YNi4Ga4Al4 (I4/mmm)

The starting structure is that of YCu4Al8 (I4/mmm), with Cu replaced by Ni, and the Al on one of its sites replaced by Ga.

VASP relaxed the atoms and the lattice in PBE, with PBE PAW potentials (Al, Ni_pv, Ga_d, Y_sv), a 520 eV cutoff, Gaussian smearing of 0.1 eV and 6×6×6 k-points along the computed cell's own vectors. The spins are collinear and spin–orbit coupling is left out, so no moment has an orbital part. An atom's moment is the part within a sphere round it, so the atoms' moments needn't add up to the cell's.

Computing times, on virtual CPUs of a shared Intel Xeon server
Method | k-points | Work | Runs | Total CPU time
PBE (VASP) | 6×6×6 | 1 cell of 13 atoms, relaxed | 6 | 6.6 h
A total includes any relaxation, mostly from another method's geometry, and further runs for band edges, spin states, other properties or references, whose cells and meshes can differ.

The PBE formation energy is against the pure elements, each relaxed by the same method, and has no fitted corrections. In a test on known compounds, such values lay typically 0.05 eV per atom from measured enthalpies, and over 0.18 in one case of ten. It doesn't show whether the crystal is stable against other compounds.

The crystal is tetragonal, I4/mmm (No. 139), with a = 8.616 Å, c = 5.070 Å. These and the sites are of the conventional cell, and the computed one has 13 atoms.

Element | Site | Position | Spin moment in PBE (μB)
Al | 8i | 0, 0.3437, 0 | 0.00
Ni | 8f | 1/4, 1/4, 1/4 | 0.00
Ga | 8j | 0, 0.2232, 1/2 | 0.00
Y | 2a | 0, 0, 0 | 0.00

Net spin moment of the 13-atom cell: PBE gives 0.00 μB
Formation energy: PBE gives −0.506 eV/atom
Volume: PBE gives 14.48 Å³ per atom

In PBE the state given has no atom with a moment of 0.1 μB or more, and no gap or one of under 0.1 eV. Its spins started with sizes of 1.5 μB on Ni. The crystal was first relaxed from a start with parallel spins, and two other patterns of signs were then tried at that geometry. Both ended with much the same moments as the first. An order that wasn't tried may lie lower. The relaxation kept the symmetry of the atoms and their starting spins. Any distortions of under 0.02 Å were then averaged out.